Relaxed structures: TiPtS2Se2

In TiPtS2Se2, every Pt atom was replaced by Zr or Sn. Each began in the structure of TiPtS2Se2, and the atoms and the lattice relaxed within its symmetry.

TiPtS2Se2 (P-3m1), relaxed in r2SCAN+D3(BJ) (VASP):
{"group": "P-3m1", "cell": {"a": 3.561, "c": 22.189}, "sites": [["Pt", "2c", 0, 0, 0.3896], ["S", "2d", "1/3", "2/3", 0.1967], ["S", "2d", "1/3", "2/3", 0.4448], ["Se", "2d", "1/3", "2/3", 0.6727], ["Se", "2d", "1/3", "2/3", 0.9319], ["Ti", "2c", 0, 0, 0.1378]]}

TiPtS2Se2 (P-3m1), relaxed in rev-vdW-DF2 (VASP):
{"group": "P-3m1", "cell": {"a": 3.573, "c": 21.845}, "sites": [["Pt", "2c", 0, 0, 0.3906], ["S", "2d", "1/3", "2/3", 0.1985], ["S", "2d", "1/3", "2/3", 0.4471], ["Se", "2d", "1/3", "2/3", 0.6737], ["Se", "2d", "1/3", "2/3", 0.9334], ["Ti", "2c", 0, 0, 0.1382]]}

TiZrS2Se2 (P-3m1), relaxed in r2SCAN+D3(BJ) (VASP):
{"group": "P-3m1", "cell": {"a": 3.611, "c": 23.68}, "sites": [["S", "2d", "1/3", "2/3", 0.1819], ["S", "2d", "1/3", "2/3", 0.4381], ["Se", "2d", "1/3", "2/3", 0.6931], ["Se", "2d", "1/3", "2/3", 0.9365], ["Ti", "2c", 0, 0, 0.1283], ["Zr", "2c", 0, 0, 0.3772]]}

TiZrS2Se2 (P-3m1), relaxed in rev-vdW-DF2 (VASP):
{"group": "P-3m1", "cell": {"a": 3.594, "c": 23.551}, "sites": [["S", "2d", "1/3", "2/3", 0.1827], ["S", "2d", "1/3", "2/3", 0.4393], ["Se", "2d", "1/3", "2/3", 0.6948], ["Se", "2d", "1/3", "2/3", 0.9384], ["Ti", "2c", 0, 0, 0.1282], ["Zr", "2c", 0, 0, 0.3772]]}

TiSnS2Se2 (P-3m1), relaxed in r2SCAN+D3(BJ) (VASP):
{"group": "P-3m1", "cell": {"a": 3.622, "c": 23.906}, "sites": [["S", "2d", "1/3", "2/3", 0.1799], ["S", "2d", "1/3", "2/3", 0.4372], ["Se", "2d", "1/3", "2/3", 0.6931], ["Se", "2d", "1/3", "2/3", 0.9372], ["Sn", "2c", 0, 0, 0.3753], ["Ti", "2c", 0, 0, 0.1269]]}

TiSnS2Se2 (P-3m1), relaxed in rev-vdW-DF2 (VASP):
{"group": "P-3m1", "cell": {"a": 3.631, "c": 23.707}, "sites": [["S", "2d", "1/3", "2/3", 0.1798], ["S", "2d", "1/3", "2/3", 0.4386], ["Se", "2d", "1/3", "2/3", 0.6954], ["Se", "2d", "1/3", "2/3", 0.9392], ["Sn", "2c", 0, 0, 0.375], ["Ti", "2c", 0, 0, 0.1264]]}

TiSnS2Se2 (P-3m1), held on the lattice of TiPtS2Se2, relaxed in r2SCAN+D3(BJ) (VASP):
{"group": "P-3m1", "cell": {"a": 3.561, "c": 22.194}, "sites": [["S", "2d", "1/3", "2/3", 0.1842], ["S", "2d", "1/3", "2/3", 0.4425], ["Se", "2d", "1/3", "2/3", 0.6976], ["Se", "2d", "1/3", "2/3", 0.9417], ["Sn", "2c", 0, 0, 0.3759], ["Ti", "2c", 0, 0, 0.1268]]}

TiSnS2Se2 (P-3m1), held on the lattice of TiPtS2Se2, relaxed in rev-vdW-DF2 (VASP):
{"group": "P-3m1", "cell": {"a": 3.573, "c": 21.841}, "sites": [["S", "2d", "1/3", "2/3", 0.1852], ["S", "2d", "1/3", "2/3", 0.445], ["Se", "2d", "1/3", "2/3", 0.6998], ["Se", "2d", "1/3", "2/3", 0.9435], ["Sn", "2c", 0, 0, 0.3762], ["Ti", "2c", 0, 0, 0.1269]]}
